Relaxed structures: Cd8SSe4Te3

Biaxial strain was applied to Cd8SSe4Te3 in the (0001) plane. Positive strain is tensile. The atoms and the rest of the lattice relaxed, so that the only stress is the imposed one.

Cd8SSe4Te3 (P3m1), -1% biaxial strain in the (0001) plane, relaxed in PBE (VASP):
{"group": "P3m1", "cell": {"a": 4.428, "c": 29.491}, "sites": [["Cd", "1b", "1/3", "2/3", 0.255], ["Cd", "1b", "1/3", "2/3", 0.5116], ["Cd", "1b", "1/3", "2/3", 0.7426], ["Cd", "1b", "1/3", "2/3", 0.9995], ["Cd", "1c", "2/3", "1/3", 0.1348], ["Cd", "1c", "2/3", "1/3", 0.3757], ["Cd", "1c", "2/3", "1/3", 0.6223], ["Cd", "1c", "2/3", "1/3", 0.8634], ["S", "1b", "1/3", "2/3", 0.5985], ["Se", "1b", "1/3", "2/3", 0.3461], ["Se", "1b", "1/3", "2/3", 0.834], ["Se", "1c", "2/3", "1/3", 0.2255], ["Se", "1c", "2/3", "1/3", 0.7136], ["Te", "1b", "1/3", "2/3", 0.0959], ["Te", "1c", "2/3", "1/3", 0.4726], ["Te", "1c", "2/3", "1/3", 0.9606]]}

Cd8SSe4Te3 (P3m1), -0.5% biaxial strain in the (0001) plane, relaxed in PBE (VASP):
{"group": "P3m1", "cell": {"a": 4.45, "c": 29.368}, "sites": [["Cd", "1b", "1/3", "2/3", 0.2548], ["Cd", "1b", "1/3", "2/3", 0.5114], ["Cd", "1b", "1/3", "2/3", 0.7424], ["Cd", "1b", "1/3", "2/3", 0.9992], ["Cd", "1c", "2/3", "1/3", 0.1346], ["Cd", "1c", "2/3", "1/3", 0.3755], ["Cd", "1c", "2/3", "1/3", 0.6221], ["Cd", "1c", "2/3", "1/3", 0.8632], ["S", "1b", "1/3", "2/3", 0.5988], ["Se", "1b", "1/3", "2/3", 0.3464], ["Se", "1b", "1/3", "2/3", 0.8342], ["Se", "1c", "2/3", "1/3", 0.2257], ["Se", "1c", "2/3", "1/3", 0.7138], ["Te", "1b", "1/3", "2/3", 0.0961], ["Te", "1c", "2/3", "1/3", 0.4729], ["Te", "1c", "2/3", "1/3", 0.9608]]}

Cd8SSe4Te3 (P3m1), +0.5% biaxial strain in the (0001) plane, relaxed in PBE (VASP):
{"group": "P3m1", "cell": {"a": 4.495, "c": 29.124}, "sites": [["Cd", "1b", "1/3", "2/3", 0.2543], ["Cd", "1b", "1/3", "2/3", 0.511], ["Cd", "1b", "1/3", "2/3", 0.742], ["Cd", "1b", "1/3", "2/3", 0.9986], ["Cd", "1c", "2/3", "1/3", 0.134], ["Cd", "1c", "2/3", "1/3", 0.375], ["Cd", "1c", "2/3", "1/3", 0.6218], ["Cd", "1c", "2/3", "1/3", 0.8627], ["S", "1b", "1/3", "2/3", 0.5992], ["Se", "1b", "1/3", "2/3", 0.3468], ["Se", "1b", "1/3", "2/3", 0.8346], ["Se", "1c", "2/3", "1/3", 0.2262], ["Se", "1c", "2/3", "1/3", 0.7143], ["Te", "1b", "1/3", "2/3", 0.0966], ["Te", "1c", "2/3", "1/3", 0.4734], ["Te", "1c", "2/3", "1/3", 0.9612]]}

Cd8SSe4Te3 (P3m1), +1% biaxial strain in the (0001) plane, relaxed in PBE (VASP):
{"group": "P3m1", "cell": {"a": 4.517, "c": 29.004}, "sites": [["Cd", "1b", "1/3", "2/3", 0.2541], ["Cd", "1b", "1/3", "2/3", 0.5108], ["Cd", "1b", "1/3", "2/3", 0.7418], ["Cd", "1b", "1/3", "2/3", 0.9984], ["Cd", "1c", "2/3", "1/3", 0.1338], ["Cd", "1c", "2/3", "1/3", 0.3747], ["Cd", "1c", "2/3", "1/3", 0.6217], ["Cd", "1c", "2/3", "1/3", 0.8624], ["S", "1b", "1/3", "2/3", 0.5994], ["Se", "1b", "1/3", "2/3", 0.347], ["Se", "1b", "1/3", "2/3", 0.8348], ["Se", "1c", "2/3", "1/3", 0.2264], ["Se", "1c", "2/3", "1/3", 0.7145], ["Te", "1b", "1/3", "2/3", 0.0968], ["Te", "1c", "2/3", "1/3", 0.4737], ["Te", "1c", "2/3", "1/3", 0.9614]]}

Cd8SSe4Te3 (P3m1), +1% biaxial strain in the (0001) plane, other dimensions held, relaxed in PBE (VASP):
{"group": "P3m1", "cell": {"a": 4.517, "c": 29.246}, "sites": [["Cd", "1b", "1/3", "2/3", 0.2543], ["Cd", "1b", "1/3", "2/3", 0.5109], ["Cd", "1b", "1/3", "2/3", 0.7421], ["Cd", "1b", "1/3", "2/3", 0.9986], ["Cd", "1c", "2/3", "1/3", 0.1339], ["Cd", "1c", "2/3", "1/3", 0.375], ["Cd", "1c", "2/3", "1/3", 0.6219], ["Cd", "1c", "2/3", "1/3", 0.8627], ["S", "1b", "1/3", "2/3", 0.5991], ["Se", "1b", "1/3", "2/3", 0.3468], ["Se", "1b", "1/3", "2/3", 0.8346], ["Se", "1c", "2/3", "1/3", 0.2261], ["Se", "1c", "2/3", "1/3", 0.7143], ["Te", "1b", "1/3", "2/3", 0.0966], ["Te", "1c", "2/3", "1/3", 0.4735], ["Te", "1c", "2/3", "1/3", 0.9613]]}
